Computed properties of Na2AgBi3ZrS8 (C2/m)

This crystal was modelled from Ag3Bi3ZrS8 (R-3m) by replacing 66.7% of the Ag by Na in an ordered pattern.

Method
HSE06: hybrid DFT (VASP), gave the structure
r2SCAN: meta-GGA DFT (VASP), relaxed for itself
MACE-MPA-0: machine-learned potential, relaxed for itself

Computing times, on virtual CPUs of a shared Intel Xeon server
Method | k-points | One run
HSE06 (VASP) | 2×2×2 | 8.8 min on 16 CPUs
r2SCAN (VASP) | 4×4×4 | 4.1 min on 8 CPUs
mBEEF (VASP) | 4×4×4 | 7.6 min on 4 CPUs
r2SCAN+rVV10 (VASP) | 4×4×4 | 9.3 min on 2 CPUs
B1WC (VASP) | 2×2×2 | 6 min on 16 CPUs
MACE-MPA-0 | n/a | under 1 s on 1 CPU
One run is the wall time to compute the 15-atom cell from scratch, at fixed geometry with those k-points, plus any analysis of its bands, orbitals and charges, which differs between methods. Semilocal runs correct the energies, forces and stresses of HSE06 (VASP) and B1WC (VASP) for a coarse k-mesh, and a single run's time leaves them out.

Spin-orbit coupling is left out of the properties listed below, though the crystal holds Bi. The formation energy's elemental references include the S8 molecule. The HSE06 k-mesh is coarse, which can put its gap about 0.05 eV off.

Properties
Property | HSE06 | r2SCAN | MACE-MPA-0
Band gap (eV) | 1.82 | 1.34 | n/a
Formation energy (eV/atom) | −0.827 | −0.913 | −0.767
Volume per atom (Å³) | 24.28 | 24.15 | 24.84
Bulk modulus (GPa) | n/a | n/a | 40
Harmonic-mean electron mass (m_e) | 0.251 | 0.258 | n/a

In HSE06 the gap is indirect; the valence edge is mainly S p; the conduction edge is mainly Bi p and Ag s. PBEsol in the program VASP disagrees on the band gap, giving 0.88 eV.

Stability
At 0 K, MACE-MPA-0 finds no imaginary vibration at the zone centre.

Structure
data_Na2AgBi3ZrS8
_symmetry_space_group_name_H-M 'C2/m'
_symmetry_Int_Tables_number 12
_cell_length_a 13.721
_cell_length_b 7.967
_cell_length_c 8.103
_cell_angle_alpha 90
_cell_angle_beta 124.67
_cell_angle_gamma 90
loop_
_atom_site_label
_atom_site_fract_x
_atom_site_fract_y
_atom_site_fract_z
S1 0.7511 0 0.2448
S2 0.4968 0.2691 0.2224
S3 0.2287 0 0.2205
Zr1 0 0 0
Na1 0.25 0.25 0.5
Ag1 0 0 0.5
Bi1 0.25 0.25 0
Bi2 0 0.5 0